Relaxed structures: TiZn2Si

In TiZn2Si, every Ti atom was replaced by Zr, Hf or Ta. Each began in the structure of TiZn2Si, and the atoms and the lattice relaxed within its symmetry.

TiZn2Si (P4/mmm), relaxed in PBEsol (our DFT code):
{"group": "P4/mmm", "cell": {"a": 3.739, "c": 3.946}, "sites": [["Si", "1c", 0.5, 0.5, 0], ["Ti", "1a", 0, 0, 0], ["Zn", "2e", 0, 0.5, 0.5]]}

TiZn2Si (P4/mmm), relaxed in AM05 (VASP):
{"group": "P4/mmm", "cell": {"a": 3.736, "c": 3.943}, "sites": [["Si", "1c", 0.5, 0.5, 0], ["Ti", "1a", 0, 0, 0], ["Zn", "2e", 0, 0.5, 0.5]]}

TiZn2Si (P4/mmm), relaxed in vdW-DF2 (VASP):
{"group": "P4/mmm", "cell": {"a": 3.872, "c": 4.17}, "sites": [["Si", "1c", 0.5, 0.5, 0], ["Ti", "1a", 0, 0, 0], ["Zn", "2e", 0, 0.5, 0.5]]}

TiZn2Si (P4/mmm), relaxed in r2SCAN+D3(BJ)-ATM (our DFT code):
{"group": "P4/mmm", "cell": {"a": 3.745, "c": 3.948}, "sites": [["Si", "1c", 0.5, 0.5, 0], ["Ti", "1a", 0, 0, 0], ["Zn", "2e", 0, 0.5, 0.5]]}

TiZn2Si (P4/mmm), relaxed in HSE06 (our DFT code):
{"group": "P4/mmm", "cell": {"a": 3.768, "c": 4.003}, "sites": [["Si", "1c", 0.5, 0.5, 0], ["Ti", "1a", 0, 0, 0], ["Zn", "2e", 0, 0.5, 0.5]]}

TiZn2Si (P4/mmm), relaxed in optB88-vdW (SIESTA):
{"group": "P4/mmm", "cell": {"a": 3.786, "c": 4.028}, "sites": [["Si", "1c", 0.5, 0.5, 0], ["Ti", "1a", 0, 0, 0], ["Zn", "2e", 0, 0.5, 0.5]]}

ZrZn2Si (P4/mmm), relaxed in PBEsol (our DFT code):
{"group": "P4/mmm", "cell": {"a": 3.879, "c": 4.103}, "sites": [["Si", "1c", 0.5, 0.5, 0], ["Zn", "2e", 0, 0.5, 0.5], ["Zr", "1a", 0, 0, 0]]}

ZrZn2Si (P4/mmm), relaxed in AM05 (VASP):
{"group": "P4/mmm", "cell": {"a": 3.877, "c": 4.099}, "sites": [["Si", "1c", 0.5, 0.5, 0], ["Zn", "2e", 0, 0.5, 0.5], ["Zr", "1a", 0, 0, 0]]}

ZrZn2Si (P4/mmm), relaxed in vdW-DF2 (VASP):
{"group": "P4/mmm", "cell": {"a": 4.002, "c": 4.412}, "sites": [["Si", "1c", 0.5, 0.5, 0], ["Zn", "2e", 0, 0.5, 0.5], ["Zr", "1a", 0, 0, 0]]}

ZrZn2Si (P4/mmm), relaxed in r2SCAN+D3(BJ)-ATM (our DFT code):
{"group": "P4/mmm", "cell": {"a": 3.894, "c": 4.107}, "sites": [["Si", "1c", 0.5, 0.5, 0], ["Zn", "2e", 0, 0.5, 0.5], ["Zr", "1a", 0, 0, 0]]}

ZrZn2Si (P4/mmm), relaxed in HSE06 (our DFT code):
{"group": "P4/mmm", "cell": {"a": 3.909, "c": 4.171}, "sites": [["Si", "1c", 0.5, 0.5, 0], ["Zn", "2e", 0, 0.5, 0.5], ["Zr", "1a", 0, 0, 0]]}

ZrZn2Si (P4/mmm), relaxed in optB88-vdW (SIESTA):
{"group": "P4/mmm", "cell": {"a": 3.924, "c": 4.18}, "sites": [["Si", "1c", 0.5, 0.5, 0], ["Zn", "2e", 0, 0.5, 0.5], ["Zr", "1a", 0, 0, 0]]}

HfZn2Si (P4/mmm), relaxed in PBEsol (our DFT code):
{"group": "P4/mmm", "cell": {"a": 3.853, "c": 4.084}, "sites": [["Hf", "1a", 0, 0, 0], ["Si", "1c", 0.5, 0.5, 0], ["Zn", "2e", 0, 0.5, 0.5]]}

HfZn2Si (P4/mmm), relaxed in AM05 (VASP):
{"group": "P4/mmm", "cell": {"a": 3.85, "c": 4.072}, "sites": [["Hf", "1a", 0, 0, 0], ["Si", "1c", 0.5, 0.5, 0], ["Zn", "2e", 0, 0.5, 0.5]]}

HfZn2Si (P4/mmm), relaxed in vdW-DF2 (VASP):
{"group": "P4/mmm", "cell": {"a": 3.974, "c": 4.388}, "sites": [["Hf", "1a", 0, 0, 0], ["Si", "1c", 0.5, 0.5, 0], ["Zn", "2e", 0, 0.5, 0.5]]}

HfZn2Si (P4/mmm), relaxed in r2SCAN+D3(BJ)-ATM (our DFT code):
{"group": "P4/mmm", "cell": {"a": 3.865, "c": 4.074}, "sites": [["Hf", "1a", 0, 0, 0], ["Si", "1c", 0.5, 0.5, 0], ["Zn", "2e", 0, 0.5, 0.5]]}

HfZn2Si (P4/mmm), relaxed in HSE06 (our DFT code):
{"group": "P4/mmm", "cell": {"a": 3.886, "c": 4.165}, "sites": [["Hf", "1a", 0, 0, 0], ["Si", "1c", 0.5, 0.5, 0], ["Zn", "2e", 0, 0.5, 0.5]]}

HfZn2Si (P4/mmm), relaxed in optB88-vdW (SIESTA):
{"group": "P4/mmm", "cell": {"a": 3.902, "c": 4.152}, "sites": [["Hf", "1a", 0, 0, 0], ["Si", "1c", 0.5, 0.5, 0], ["Zn", "2e", 0, 0.5, 0.5]]}

TaZn2Si (P4/mmm), relaxed in PBEsol (our DFT code):
{"group": "P4/mmm", "cell": {"a": 3.706, "c": 4.175}, "sites": [["Si", "1c", 0.5, 0.5, 0], ["Ta", "1a", 0, 0, 0], ["Zn", "2e", 0, 0.5, 0.5]]}

TaZn2Si (P4/mmm), relaxed in AM05 (VASP):
{"group": "P4/mmm", "cell": {"a": 3.708, "c": 4.155}, "sites": [["Si", "1c", 0.5, 0.5, 0], ["Ta", "1a", 0, 0, 0], ["Zn", "2e", 0, 0.5, 0.5]]}

TaZn2Si (P4/mmm), relaxed in vdW-DF2 (VASP) (doubtful: it relaxed to a cell whose proportions differ from the given one's by over 8%):
{"group": "P4/mmm", "cell": {"a": 3.79, "c": 4.557}, "sites": [["Si", "1c", 0.5, 0.5, 0], ["Ta", "1a", 0, 0, 0], ["Zn", "2e", 0, 0.5, 0.5]]}

TaZn2Si (P4/mmm), relaxed in r2SCAN+D3(BJ)-ATM (our DFT code):
{"group": "P4/mmm", "cell": {"a": 3.75, "c": 4.071}, "sites": [["Si", "1c", 0.5, 0.5, 0], ["Ta", "1a", 0, 0, 0], ["Zn", "2e", 0, 0.5, 0.5]]}

TaZn2Si (P4/mmm), relaxed in HSE06 (our DFT code):
{"group": "P4/mmm", "cell": {"a": 3.774, "c": 4.133}, "sites": [["Si", "1c", 0.5, 0.5, 0], ["Ta", "1a", 0, 0, 0], ["Zn", "2e", 0, 0.5, 0.5]]}

TaZn2Si (P4/mmm), relaxed in optB88-vdW (SIESTA):
{"group": "P4/mmm", "cell": {"a": 3.754, "c": 4.255}, "sites": [["Si", "1c", 0.5, 0.5, 0], ["Ta", "1a", 0, 0, 0], ["Zn", "2e", 0, 0.5, 0.5]]}

ZrZn2Si (P4/mmm), held on the lattice of TiZn2Si, relaxed in r2SCAN (our DFT code):
{"group": "P4/mmm", "cell": {"a": 3.761, "c": 3.965}, "sites": [["Si", "1c", 0.5, 0.5, 0], ["Zn", "2e", 0, 0.5, 0.5], ["Zr", "1a", 0, 0, 0]]}

ZrZn2Si (P4/mmm), held on the lattice of TiZn2Si, relaxed in PBEsol (our DFT code):
{"group": "P4/mmm", "cell": {"a": 3.739, "c": 3.946}, "sites": [["Si", "1c", 0.5, 0.5, 0], ["Zn", "2e", 0, 0.5, 0.5], ["Zr", "1a", 0, 0, 0]]}

ZrZn2Si (P4/mmm), held on the lattice of TiZn2Si, relaxed in AM05 (VASP):
{"group": "P4/mmm", "cell": {"a": 3.736, "c": 3.943}, "sites": [["Si", "1c", 0.5, 0.5, 0], ["Zn", "2e", 0, 0.5, 0.5], ["Zr", "1a", 0, 0, 0]]}

ZrZn2Si (P4/mmm), held on the lattice of TiZn2Si, relaxed in vdW-DF2 (VASP):
{"group": "P4/mmm", "cell": {"a": 3.872, "c": 4.17}, "sites": [["Si", "1c", 0.5, 0.5, 0], ["Zn", "2e", 0, 0.5, 0.5], ["Zr", "1a", 0, 0, 0]]}

ZrZn2Si (P4/mmm), held on the lattice of TiZn2Si, relaxed in r2SCAN+D3(BJ)-ATM (our DFT code):
{"group": "P4/mmm", "cell": {"a": 3.745, "c": 3.948}, "sites": [["Si", "1c", 0.5, 0.5, 0], ["Zn", "2e", 0, 0.5, 0.5], ["Zr", "1a", 0, 0, 0]]}

ZrZn2Si (P4/mmm), held on the lattice of TiZn2Si, relaxed in HSE06 (our DFT code):
{"group": "P4/mmm", "cell": {"a": 3.768, "c": 4.003}, "sites": [["Si", "1c", 0.5, 0.5, 0], ["Zn", "2e", 0, 0.5, 0.5], ["Zr", "1a", 0, 0, 0]]}

ZrZn2Si (P4/mmm), held on the lattice of TiZn2Si, relaxed in optB88-vdW (SIESTA):
{"group": "P4/mmm", "cell": {"a": 3.786, "c": 4.029}, "sites": [["Si", "1c", 0.5, 0.5, 0], ["Zn", "2e", 0, 0.5, 0.5], ["Zr", "1a", 0, 0, 0]]}
